Relaxed structures: PtCdSb3

Sheets with different numbers of (001) layers were taken from layered PtCdSb3, stacked as in the bulk. Indices refer to the conventional cell of the ordered crystal (I4mm). Each sheet stands free in vacuum, and its atoms and in-plane lattice relaxed.

A sheet of PtCdSb3 (I4mm), 1 layer, unstable to distortion according to a learned potential, relaxed in PBE+D3(BJ):
5
Lattice="3.7974 0 0 0 3.7974 0 0 0 18.8277" pbc="T T F"
Sb 0 0 6.668
Sb 1.899 1.899 8.102
Pt 0 0 9.457
Cd 1.899 1.899 10.914
Sb 0 0 12.211

A sheet of PtCdSb3 (I4mm), 2 layers, relaxed in PBE+D3(BJ):
10
Lattice="3.7542 0 0 0 3.7542 0 0 0 27.0757" pbc="T T F"
Sb 0 0 6.646
Sb 1.877 1.877 8.148
Pt 0 0 9.474
Cd 1.877 1.877 10.954
Sb 0 0 12.301
Sb 1.877 1.877 14.774
Sb 0 0 16.333
Pt 1.877 1.877 17.683
Cd 0 0 19.146
Sb 1.877 1.877 20.486

A sheet of PtCdSb3 (I4mm), 3 layers, relaxed in PBE+D3(BJ):
15
Lattice="3.7418 0 0 0 3.7418 0 0 0 35.3236" pbc="T T F"
Sb 0 0 6.653
Sb 1.871 1.871 8.179
Pt 0 0 9.495
Cd 1.871 1.871 10.983
Sb 0 0 12.34
Sb 1.871 1.871 14.759
Sb 0 0 16.371
Pt 1.871 1.871 17.69
Cd 0 0 19.177
Sb 1.871 1.871 20.542
Sb 0 0 22.99
Sb 1.871 1.871 24.558
Pt 0 0 25.932
Cd 1.871 1.871 27.375
Sb 0 0 28.733
